Tetragonal TaNb4N5 from first principles

The starting structure is that of NbN (Fm-3m), with 1/5 of the Nb replaced by Ta in one ordered arrangement.

We optimised the atoms and lattice with plane-wave PBEsol in VASP, keeping the symmetry. For comparison we relaxed it with the machine-learned potential PET-MAD-S 1.6.

Computing times, on virtual CPUs of a shared server
Method | k-points | One run
PBEsol (VASP) | 8×8×8 | 4.4 min on 2 CPUs
PET-MAD-S 1.6 | n/a | under 1 s on 1 CPU
One run is the wall time to compute the 10-atom cell from scratch, at fixed geometry with those k-points, plus any analysis of its bands, orbitals and charges, which differs between methods.

The density of states is a broadened average over interpolated bands, and can be 20% or more from the value at the Fermi level itself.

The crystal is tetragonal (I4/m). Its primitive cell in extended XYZ format, in Å:
10
Lattice="-3.4804 3.4804 2.1771 3.4804 -3.4804 2.1771 3.4804 3.4804 -2.1771" pbc="T T T"
N -0.779 1.98 2.177
N 1.98 0.779 2.177
N 1.501 2.702 0
N 4.259 1.501 0
N 0 0 0
Nb 2.872 -1.262 2.177
Nb 2.218 0.608 0
Nb 1.262 2.872 2.177
Nb 0.608 4.742 0
Ta 0 0 2.177

Property | PBEsol | PET-MAD-S 1.6
Formation energy (eV/atom) | −1.217 | −1.186
Volume per atom (Å³) | 10.55 | 10.86
Bulk modulus (GPa) | n/a | 266
Density of states at E_F (states/eV per atom) | 0.38 | n/a
Highest phonon at Γ (cm⁻¹) | 644 | 565

It has no band gap in PBEsol, and the states at the Fermi level are mainly Nb d.

At 0 K, PBEsol finds it unstable, with imaginary vibration at the zone centre (down to 64i cm⁻¹).